Relaxed structures: Ti2TaAl3

Biaxial strain was applied to Ti2TaAl3 in the (100) plane. Positive strain is tensile. Indices refer to the conventional cell of the ordered crystal (Pmmm). On the tetragonal axes of the simpler crystal in which Ti and Ta aren't told apart, (100) is of the type {100}. The atoms and the rest of the lattice relaxed, so that the only stress is the imposed one.

Ti2TaAl3 (Pmmm), +1% biaxial strain in the (100) plane, relaxed in PBEsol (VASP):
{"group": "Pmmm", "cell": {"a": 2.796, "b": 4.097, "c": 8.481}, "sites": [["Al", "1a", 0, 0, 0], ["Al", "2q", 0, 0, 0.3328], ["Ta", "1h", 0.5, 0.5, 0.5], ["Ti", "2t", 0.5, 0.5, 0.1683]]}

Ti2TaAl3 (Pmmm), +2% biaxial strain in the (100) plane, relaxed in PBEsol (VASP):
{"group": "Pmmm", "cell": {"a": 2.782, "b": 4.137, "c": 8.565}, "sites": [["Al", "1a", 0, 0, 0], ["Al", "2q", 0, 0, 0.3334], ["Ta", "1h", 0.5, 0.5, 0.5], ["Ti", "2t", 0.5, 0.5, 0.1688]]}

Ti2TaAl3 (Pmmm), +3% biaxial strain in the (100) plane, relaxed in PBEsol (VASP):
{"group": "Pmmm", "cell": {"a": 2.77, "b": 4.178, "c": 8.649}, "sites": [["Al", "1a", 0, 0, 0], ["Al", "2q", 0, 0, 0.334], ["Ta", "1h", 0.5, 0.5, 0.5], ["Ti", "2t", 0.5, 0.5, 0.1693]]}

Ti2TaAl3 (Pmmm), +3% biaxial strain in the (100) plane, other dimensions held, relaxed in PBEsol (VASP):
{"group": "Pmmm", "cell": {"a": 2.81, "b": 4.178, "c": 8.649}, "sites": [["Al", "1a", 0, 0, 0], ["Al", "2q", 0, 0, 0.3342], ["Ta", "1h", 0.5, 0.5, 0.5], ["Ti", "2t", 0.5, 0.5, 0.1694]]}
